Relaxed structures: RuFeTe4

In RuFeTe4, one Te atom in 16 (3-fold site) was replaced by S, I or Bi. All runs used one cell of 24 atoms, in which the atoms and the lattice relaxed.

RuFeTe4 (P2/m), relaxed in r2SCAN (our DFT code):
{"group": "P2/m", "cell": {"a": 5.299, "b": 3.96, "c": 6.347, "beta": 90.15}, "sites": [["Fe", "1a", 0, 0, 0], ["Ru", "1h", 0.5, 0.5, 0.5], ["Te", "2m", 0.216, 0, 0.3602], ["Te", "2n", 0.2732, 0.5, 0.8694]]}

RuFeTe4 (P2/m), relaxed in PBEsol (our DFT code):
{"group": "P2/m", "cell": {"a": 5.232, "b": 3.923, "c": 6.277, "beta": 90.03}, "sites": [["Fe", "1a", 0, 0, 0], ["Ru", "1h", 0.5, 0.5, 0.5], ["Te", "2m", 0.2179, 0, 0.3574], ["Te", "2n", 0.2691, 0.5, 0.8685]]}

RuFeTe4 (P2/m), relaxed in vdW-DF2 (VASP):
{"group": "P2/m", "cell": {"a": 5.551, "b": 4.113, "c": 6.624, "beta": 90.11}, "sites": [["Fe", "1a", 0, 0, 0], ["Ru", "1h", 0.5, 0.5, 0.5], ["Te", "2m", 0.2173, 0, 0.3602], ["Te", "2n", 0.2726, 0.5, 0.8684]]}

RuFeTe4 (P2/m), relaxed in r2SCAN+rVV10 (our DFT code):
{"group": "P2/m", "cell": {"a": 5.277, "b": 3.942, "c": 6.323, "beta": 90.13}, "sites": [["Fe", "1a", 0, 0, 0], ["Ru", "1h", 0.5, 0.5, 0.5], ["Te", "2m", 0.2157, 0, 0.3598], ["Te", "2n", 0.2731, 0.5, 0.8694]]}

RuFeTe4 (P2/m), relaxed in PBE0 (our DFT code):
{"group": "P2/m", "cell": {"a": 5.255, "b": 3.961, "c": 6.328, "beta": 90.23}, "sites": [["Fe", "1a", 0, 0, 0], ["Ru", "1h", 0.5, 0.5, 0.5], ["Te", "2m", 0.2132, 0, 0.3648], ["Te", "2n", 0.28, 0.5, 0.8716]]}

RuFeTe4 (P2/m), relaxed in HSE06 (our DFT code):
{"group": "P2/m", "cell": {"a": 5.256, "b": 3.958, "c": 6.326, "beta": 90.23}, "sites": [["Fe", "1a", 0, 0, 0], ["Ru", "1h", 0.5, 0.5, 0.5], ["Te", "2m", 0.2135, 0, 0.3645], ["Te", "2n", 0.2796, 0.5, 0.8713]]}

S substituting for Te (3-fold site) in RuFeTe4 (P2/m), 1 in 16, relaxed in r2SCAN (our DFT code):
24
Lattice="-5.273 0 -6.3238 5.2469 0 -6.2944 -5.2599 -7.8723 -0.0147" pbc="T T T"
Te -1.442 -2.001 -11.807
Te -4.16 -7.863 -10.347
Te -4.16 -3.945 -10.347
Ru -2.644 -1.967 -9.477
Ru -2.695 -5.904 -9.385
Te -6.401 -7.855 -8.601
Te -1.167 -3.938 -8.571
S -3.841 -5.904 -7.133
Te -3.821 -1.981 -7.146
Te 1.439 -1.955 -7.131
Fe -5.22 -7.796 -6.344
Fe -5.22 -4.013 -6.344
Fe -0.033 -3.932 -6.312
Fe 5.227 -0.004 -6.297
Te -1.527 -5.904 -5.552
Te -6.706 -5.904 -5.468
Te -1.429 -1.935 -5.498
Te -4.127 -7.863 -4.058
Te -4.127 -3.945 -4.058
Ru -2.639 -5.904 -3.185
Ru -2.631 -1.97 -3.168
Te -6.414 -7.87 -2.277
Te -1.128 -3.954 -2.277
Te -3.825 -5.904 -0.826

S substituting for Te (3-fold site) in RuFeTe4 (P2/m), 1 in 16, relaxed in PBEsol (our DFT code):
24
Lattice="-5.2198 0 -6.2651 5.1698 0 -6.2157 -5.1948 -7.7925 -0.0247" pbc="T T T"
Te -1.421 -1.989 -11.68
Te -4.12 -7.785 -10.262
Te -4.12 -3.904 -10.262
Ru -2.627 -1.948 -9.384
Ru -2.699 -5.844 -9.268
Te -6.348 -7.778 -8.501
Te -1.18 -3.901 -8.46
S -3.864 -5.844 -7.074
Te -3.805 -1.966 -7.082
Te 1.39 -1.93 -7.058
Fe -5.158 -7.702 -6.291
Fe -5.158 -3.987 -6.291
Fe -0.038 -3.887 -6.242
Fe 5.157 -0.01 -6.218
Te -1.497 -5.844 -5.49
Te -6.619 -5.844 -5.407
Te -1.396 -1.907 -5.439
Te -4.072 -7.782 -4.041
Te -4.072 -3.906 -4.041
Ru -2.609 -5.844 -3.148
Ru -2.602 -1.948 -3.144
Te -6.35 -7.788 -2.244
Te -1.128 -3.911 -2.236
Te -3.798 -5.844 -0.827

S substituting for Te (3-fold site) in RuFeTe4 (P2/m), 1 in 16, relaxed in vdW-DF2 (VASP):
24
Lattice="-5.5327 0 -6.6023 5.4917 0 -6.5601 -5.5122 -8.1722 -0.0211" pbc="T T T"
Te -1.522 -2.075 -12.31
Te -4.364 -8.164 -10.793
Te -4.364 -4.094 -10.793
Ru -2.78 -2.043 -9.887
Ru -2.843 -6.129 -9.79
Te -6.723 -8.156 -8.981
Te -1.242 -4.092 -8.936
S -4.077 -6.129 -7.465
Te -4.012 -2.062 -7.465
Te 1.5 -2.024 -7.444
Fe -5.477 -8.083 -6.628
Fe -5.477 -4.176 -6.628
Fe -0.039 -4.082 -6.583
Fe 5.473 -0.004 -6.561
Te -1.579 -6.129 -5.773
Te -7.027 -6.129 -5.71
Te -1.502 -2.011 -5.729
Te -4.32 -8.159 -4.241
Te -4.32 -4.099 -4.241
Ru -2.763 -6.129 -3.329
Ru -2.76 -2.043 -3.305
Te -6.733 -8.166 -2.376
Te -1.19 -4.102 -2.378
Te -4.01 -6.129 -0.874

S substituting for Te (3-fold site) in RuFeTe4 (P2/m), 1 in 16, relaxed in r2SCAN+rVV10 (our DFT code):
24
Lattice="-5.2516 0 -6.3017 5.2232 0 -6.2702 -5.2374 -7.8371 -0.0157" pbc="T T T"
Te -1.437 -1.994 -11.764
Te -4.146 -7.828 -10.314
Te -4.146 -3.928 -10.314
Ru -2.634 -1.959 -9.444
Ru -2.688 -5.878 -9.349
Te -6.374 -7.82 -8.567
Te -1.162 -3.921 -8.537
S -3.829 -5.878 -7.108
Te -3.807 -1.973 -7.121
Te 1.43 -1.945 -7.105
Fe -5.198 -7.759 -6.322
Fe -5.198 -3.996 -6.322
Fe -0.033 -3.914 -6.289
Fe 5.205 -0.005 -6.273
Te -1.523 -5.878 -5.533
Te -1.423 -1.925 -5.478
Te -6.68 -5.878 -5.447
Te -4.111 -7.829 -4.047
Te -4.111 -3.927 -4.047
Ru -2.628 -5.878 -3.173
Ru -2.62 -1.96 -3.158
Te -6.385 -7.835 -2.267
Te -1.123 -3.936 -2.266
Te -3.809 -5.878 -0.824

S substituting for Te (3-fold site) in RuFeTe4 (P2/m), 1 in 16, relaxed in PBE0 (our DFT code):
24
Lattice="-5.2131 0 -6.2909 5.2143 0 -6.2841 -5.2137 -7.888 -0.0034" pbc="T T T"
Te -1.441 -2.001 -11.776
Te -4.113 -7.875 -10.277
Te -4.113 -3.957 -10.277
Ru -2.603 -1.97 -9.437
Ru -2.636 -5.916 -9.349
Te -6.317 -7.867 -8.586
Te -1.119 -3.938 -8.57
S -3.699 -5.916 -7.07
Te -3.742 -1.98 -7.097
Te 1.472 -1.964 -7.094
Fe -5.16 -7.82 -6.307
Fe -5.16 -4.012 -6.307
Fe -0.022 -3.941 -6.293
Fe 5.192 -0.002 -6.289
Te -1.574 -5.916 -5.568
Te -1.442 -1.943 -5.489
Te -6.669 -5.916 -5.447
Te -4.1 -7.884 -4.002
Te -4.1 -3.948 -4.002
Ru -2.618 -5.916 -3.172
Ru -2.603 -1.974 -3.15
Te -1.104 -3.965 -2.295
Te -1.12 -0.006 -2.282
Te -3.757 -5.916 -0.803

S substituting for Te (3-fold site) in RuFeTe4 (P2/m), 1 in 16, relaxed in HSE06 (our DFT code):
24
Lattice="-5.214 0 -6.2897 5.214 0 -6.2819 -5.214 -7.883 -0.0039" pbc="T T T"
Te -1.44 -2 -11.771
Te -4.113 -7.87 -10.277
Te -4.113 -3.954 -10.277
Ru -2.604 -1.969 -9.435
Ru -2.638 -5.912 -9.346
Te -6.32 -7.862 -8.582
Te -1.122 -3.936 -8.565
S -3.705 -5.912 -7.072
Te -3.745 -1.979 -7.098
Te 1.469 -1.963 -7.094
Fe -5.16 -7.814 -6.307
Fe -5.16 -4.011 -6.307
Fe -0.022 -3.939 -6.291
Fe 5.192 -0.003 -6.287
Te -1.572 -5.912 -5.564
Te -1.44 -1.942 -5.486
Te -6.668 -5.912 -5.444
Te -4.099 -7.879 -4.003
Te -4.099 -3.946 -4.003
Ru -2.618 -5.912 -3.171
Ru -2.604 -1.973 -3.15
Te -1.106 -3.962 -2.293
Te -1.122 -0.005 -2.28
Te -3.76 -5.912 -0.805

I substituting for Te (3-fold site) in RuFeTe4 (P2/m), 1 in 16, spin-polarized, relaxed in r2SCAN (our DFT code):
24
Lattice="-5.3604 0 -6.3603 5.3516 0 -6.3454 -5.356 -7.9264 -0.0075" pbc="T T T"
Te -1.474 -1.96 -11.878
Te -4.195 -3.953 -10.423
Te 1.161 -0.011 -10.415
Ru -2.688 -5.945 -9.556
Ru -2.685 -1.984 -9.535
Te -1.154 -3.965 -8.645
Te -1.186 -0.015 -8.648
I -3.965 -5.945 -7.207
Te -3.897 -1.992 -7.188
Te 1.459 -1.971 -7.18
Fe -5.423 -3.936 -6.363
Fe -0.067 -0.027 -6.355
Fe 0.03 -3.955 -6.341
Fe -5.326 -0.008 -6.348
Te -6.86 -5.945 -5.529
Te -1.316 -5.945 -5.464
Te -1.47 -2.003 -5.525
Te -4.203 -3.961 -4.075
Te 1.153 -0.002 -4.067
Ru -2.663 -5.945 -3.188
Ru -2.681 -1.979 -3.182
Te -6.505 -7.925 -2.3
Te -1.182 -3.949 -2.295
Te -3.886 -5.945 -0.844

I substituting for Te (3-fold site) in RuFeTe4 (P2/m), 1 in 16, spin-polarized, relaxed in PBEsol (our DFT code):
24
Lattice="-5.2832 0 -6.2812 5.2764 0 -6.268 -5.2798 -7.8497 -0.0066" pbc="T T T"
Te -1.428 -1.952 -11.731
Te -4.128 -3.916 -10.312
Te 1.151 -0.009 -10.306
Ru -2.651 -5.887 -9.421
Ru -2.645 -1.964 -9.417
Te -1.149 -3.924 -8.521
Te -1.173 -0.01 -8.522
I -3.894 -5.887 -7.103
Te -3.864 -1.97 -7.102
Te 1.416 -1.955 -7.095
Fe -5.32 -3.911 -6.282
Fe 0.011 -3.923 -6.27
Fe -5.269 -0.001 -6.277
Fe -0.04 -0.014 -6.275
Te -6.73 -5.887 -5.454
Te -1.424 -1.972 -5.456
Te -1.313 -5.887 -5.405
Te -4.132 -3.919 -4.042
Te 1.147 -0.006 -4.035
Ru -2.632 -5.887 -3.159
Ru -2.642 -1.961 -3.143
Te -1.169 -3.914 -2.247
Te -1.146 -0.001 -2.246
Te -3.856 -5.887 -0.838

I substituting for Te (3-fold site) in RuFeTe4 (P2/m), 1 in 16, spin-polarized, relaxed in vdW-DF2 (VASP):
24
Lattice="-5.6214 0 -6.6448 5.6067 0 -6.6246 -5.6141 -8.2301 -0.0101" pbc="T T T"
Te -1.543 -2.035 -12.397
Te -4.39 -4.103 -10.889
Te 1.224 -0.012 -10.879
Ru -2.81 -6.173 -10.004
Ru -2.818 -2.061 -9.958
Te -1.22 -4.119 -9.031
Te -1.257 -0.019 -9.026
I -4.149 -6.173 -7.537
Te -4.096 -2.065 -7.513
Te 1.518 -2.05 -7.503
Fe -11.207 -8.226 -6.636
Fe -5.699 -4.07 -6.643
Fe 0.021 -4.119 -6.616
Fe -0.085 -0.045 -6.633
Te -7.185 -6.173 -5.773
Te -1.536 -2.08 -5.762
Te -1.382 -6.173 -5.699
Te -4.399 -4.11 -4.259
Te 1.216 -0.005 -4.249
Ru -2.786 -6.173 -3.336
Ru -2.811 -2.055 -3.323
Te -6.826 -8.226 -2.407
Te -1.249 -4.097 -2.391
Te -4.078 -6.173 -0.89

I substituting for Te (3-fold site) in RuFeTe4 (P2/m), 1 in 16, spin-polarized, relaxed in r2SCAN+rVV10 (our DFT code) (doubtful):
24
Lattice="-5.3584 0 -6.3705 5.4118 0 -6.408 -5.3851 -7.9447 0.0187" pbc="T T T"
Fe -5.313 -7.926 -12.751
Te -1.479 -1.895 -11.913
Te -4.168 -3.957 -10.461
Te 1.218 -0.016 -10.48
Ru -2.626 -5.958 -9.62
Ru -2.661 -1.963 -9.566
Te -1.112 -3.965 -8.7
Te -1.147 -0.004 -8.714
I -3.836 -5.958 -7.279
Te -3.858 -1.951 -7.225
Te 1.527 -2.021 -7.243
Fe 0.045 -3.991 -6.38
Fe -5.421 -3.913 -6.354
Fe -0.036 -0.059 -6.373
Te -6.916 -5.958 -5.521
Te -1.295 -5.958 -5.474
Te -1.505 -2.077 -5.523
Te -4.203 -7.941 -4.047
Te -4.203 -3.976 -4.047
Ru -2.663 -5.958 -3.197
Ru -2.687 -2.009 -3.177
Te -1.173 -3.968 -2.325
Te -1.139 -0.008 -2.31
Te -3.919 -5.958 -0.845

Bi substituting for Te (3-fold site) in RuFeTe4 (P2/m), 1 in 16, relaxed in r2SCAN (our DFT code):
24
Lattice="-5.3152 0 -6.3344 5.382 0 -6.3827 -5.3486 -7.8595 0.0241" pbc="T T T"
Te -1.412 -1.944 -11.862
Te -4.128 -7.856 -10.419
Te -4.128 -3.933 -10.419
Ru -2.581 -5.895 -9.585
Ru -2.626 -1.957 -9.521
Te -6.446 -7.855 -8.594
Te -1.103 -3.934 -8.634
Bi -3.843 -5.895 -7.207
Te -3.851 -1.972 -7.177
Te 1.498 -1.958 -7.201
Fe 0.05 -3.921 -6.353
Fe -5.359 -3.883 -6.316
Fe -5.299 -0.009 -6.329
Fe -0.01 -0.047 -6.34
Te -6.774 -5.895 -5.515
Te -1.435 -5.895 -5.51
Te -1.445 -1.985 -5.503
Te -4.185 -3.93 -4.07
Te 1.164 0 -4.094
Ru -2.659 -1.972 -3.163
Ru -2.66 -5.895 -3.149
Te -6.485 -7.855 -2.251
Te -1.131 -3.934 -2.259
Te -3.882 -5.895 -0.821

Bi substituting for Te (3-fold site) in RuFeTe4 (P2/m), 1 in 16, relaxed in PBEsol (our DFT code):
24
Lattice="-5.2534 0 -6.2728 5.3084 0 -6.3113 -5.2809 -7.7906 0.0193" pbc="T T T"
Te -1.387 -1.925 -11.732
Te -4.076 -7.787 -10.33
Te -4.076 -3.899 -10.33
Ru -2.552 -5.843 -9.492
Ru -2.602 -1.94 -9.422
Te -6.383 -7.786 -8.495
Te -1.105 -3.898 -8.527
Bi -3.812 -5.843 -7.138
Te -3.829 -1.952 -7.11
Te 1.451 -1.943 -7.129
Fe 0.042 -3.889 -6.287
Fe -5.297 -3.846 -6.254
Fe -5.239 -0.006 -6.268
Fe -0.016 -0.049 -6.273
Te -6.669 -5.843 -5.461
Te -1.4 -5.843 -5.446
Te -1.414 -1.97 -5.44
Te 1.155 -0.001 -4.066
Te -4.126 -3.895 -4.047
Ru -2.63 -5.843 -3.121
Ru -2.629 -1.956 -3.13
Te -6.414 -7.788 -2.216
Te -1.13 -3.899 -2.222
Te -3.854 -5.843 -0.823

Bi substituting for Te (3-fold site) in RuFeTe4 (P2/m), 1 in 16, relaxed in vdW-DF2 (VASP):
24
Lattice="-5.5613 0 -6.609 5.6348 0 -6.6623 -5.598 -8.1829 0.0267" pbc="T T T"
Te -1.469 -2.024 -12.37
Te -4.308 -8.179 -10.874
Te -4.308 -4.096 -10.874
Ru -2.697 -6.137 -10.001
Ru -2.746 -2.038 -9.937
Te -6.754 -8.176 -8.963
Te -1.161 -4.095 -9.011
Bi -4.013 -6.137 -7.523
Te -4.033 -2.051 -7.496
Te 1.565 -2.04 -7.523
Fe 0.054 -4.079 -6.629
Fe -5.605 -4.046 -6.59
Fe -5.544 -0.012 -6.602
Fe -0.006 -0.046 -6.617
Te -7.083 -6.137 -5.746
Te -1.509 -6.137 -5.749
Te -1.506 -2.067 -5.735
Te 1.229 0 -4.274
Te -4.369 -4.091 -4.247
Ru -2.787 -6.137 -3.28
Ru -2.783 -2.053 -3.302
Te -1.193 -4.099 -2.354
Te -6.796 -8.18 -2.349
Te -4.07 -6.137 -0.863

Bi substituting for Te (3-fold site) in RuFeTe4 (P2/m), 1 in 16, relaxed in r2SCAN+rVV10 (our DFT code):
24
Lattice="-5.2945 0 -6.3121 5.3583 0 -6.3579 -5.3264 -7.8215 0.0229" pbc="T T T"
Te -1.408 -1.935 -11.818
Te -4.115 -7.818 -10.384
Te -4.115 -3.914 -10.384
Ru -2.572 -5.866 -9.551
Ru -2.617 -1.948 -9.486
Te -6.42 -7.817 -8.561
Te -1.099 -3.915 -8.599
Bi -3.829 -5.866 -7.182
Te -3.837 -1.963 -7.152
Te 1.489 -1.948 -7.175
Fe -5.337 -3.865 -6.293
Fe 0.048 -3.902 -6.329
Fe -5.278 -0.008 -6.307
Fe -0.011 -0.046 -6.316
Te -6.746 -5.866 -5.496
Te -1.429 -5.866 -5.489
Te -1.44 -1.976 -5.483
Te -4.17 -3.911 -4.058
Te 1.156 0 -4.081
Ru -2.649 -1.963 -3.151
Ru -2.65 -5.866 -3.138
Te -6.457 -7.818 -2.241
Te -1.125 -3.915 -2.249
Te -3.866 -5.866 -0.819

Bi substituting for Te (3-fold site) in RuFeTe4 (P2/m), 1 in 16, relaxed in HSE06 (our DFT code):
24
Lattice="-5.2839 0 -6.3156 5.3466 0 -6.3606 -5.3152 -7.8259 0.0225" pbc="T T T"
Te -1.441 -1.938 -11.834
Te -4.121 -7.824 -10.36
Te -4.121 -3.915 -10.36
Ru -2.575 -5.869 -9.547
Ru -2.612 -1.952 -9.491
Te -6.397 -7.824 -8.599
Te -1.084 -3.919 -8.634
Bi -3.794 -5.869 -7.187
Te 1.529 -1.936 -7.17
Te -3.786 -1.977 -7.148
Fe -5.335 -3.87 -6.293
Fe 0.05 -3.904 -6.33
Fe -5.265 -0.009 -6.308
Fe -0.019 -0.043 -6.316
Te -6.779 -5.869 -5.508
Te -1.445 -5.869 -5.497
Te -1.472 -1.975 -5.496
Te -4.176 -7.825 -4.031
Te -4.176 -3.914 -4.031
Ru -2.643 -1.961 -3.153
Ru -2.637 -5.869 -3.14
Te -6.431 -7.819 -2.273
Te -1.113 -3.915 -2.283
Te -3.819 -5.869 -0.81
